Ga2CS (P-4m2)

This crystal was derived from Al2CS (P-4m2) by replacing Al by Ga.

VASP relaxed the cell in r2SCAN, with PBE PAW potentials (C, S, Ga_d), a 520 eV cutoff, Gaussian smearing of 0.02 eV. That geometry also served for the hybrid HSE06 (VASP).

Computing times, on virtual CPUs of a shared AMD EPYC server
Method | k-points | One run
r2SCAN (VASP) | 8×8×5 | not given
SCAN (GPAW) | 8×8×5 | 90 s on 2 CPUs
TASK (VASP) | 8×8×5 | not given
HSE06 (VASP) | 4×4×3 | not given
PBE0 (PySCF) | 4×4×3 | not given
RPA@r2SCAN (VASP) | n/a | not given
One run is the wall time to compute the 4-atom cell from scratch, at fixed geometry with those k-points, plus any analysis of its bands, orbitals and charges, which differs between methods. The RPA's time for a cell covers about twenty starts of its program, on the primitive cell and several k-meshes, which count as one run.

The formation energy's elemental references include diamond-cubic C and the S8 molecule. For the thermal conductivity, force constants were fitted to randomly displaced supercells, with k-meshes of their own, for the phonons' Boltzmann equation with three-phonon, four-phonon and isotope scattering. The crystal is perfect, ordered and at its 0 K volume, and conduction and scattering by electrons are left out. With r2SCAN or PBEsol, half of about 90 measured crystals came within a fifth and nine in ten within a factor of 2, not counting the softest and most anharmonic, for which no value is given. Where no program gave Born charges under r2SCAN, PBEsol's were used, which in eleven tests changed a value by up to 4%. A learned potential lacks long-range dipole forces, and is typically 10 to 25% from DFT.

Band gap (eV): r2SCAN gives 0.73, HSE06 gives 1.12
Formation energy (eV/atom): r2SCAN gives −0.245
Volume per atom (Å³): r2SCAN gives 15.80
Mean lattice thermal conductivity at 300 K (W/(m K)): r2SCAN gives 46.3

In r2SCAN the gap is indirect; the valence edge is mainly S p and C p; the conduction edge is mainly Ga p. In GPAW, PBEsol gives a band gap of 0.42 eV (while in VASP it gives 0.29 eV) and a volume per atom of 16.12 Å³ (while in VASP it gives 15.63 Å³). PBE0 typically makes a semiconductor's gap 0.5 eV too wide. The hybrid PBE0 in the program PySCF disagrees on the band gap, giving 1.77 eV. PBEsol in the program VASP disagrees on the band gap, giving 0.29 eV.

At 0 K, r2SCAN finds no imaginary vibration at the zone centre. The RPA's numerical error is about 5 meV per atom in a crystal with a clear gap and 15 in one without, or at times three times that, so it doesn't resolve smaller differences. In RPA@r2SCAN (VASP), at the r2SCAN geometry, this crystal's formation energy from the elements is −0.309 eV/atom.

The crystal is tetragonal, P-4m2 (No. 115), with a = 3.493 Å, c = 5.180 Å. Its sites are C 1a (0, 0, 0); Ga 2g (0, 1/2, 0.190); S 1c (1/2, 1/2, 1/2).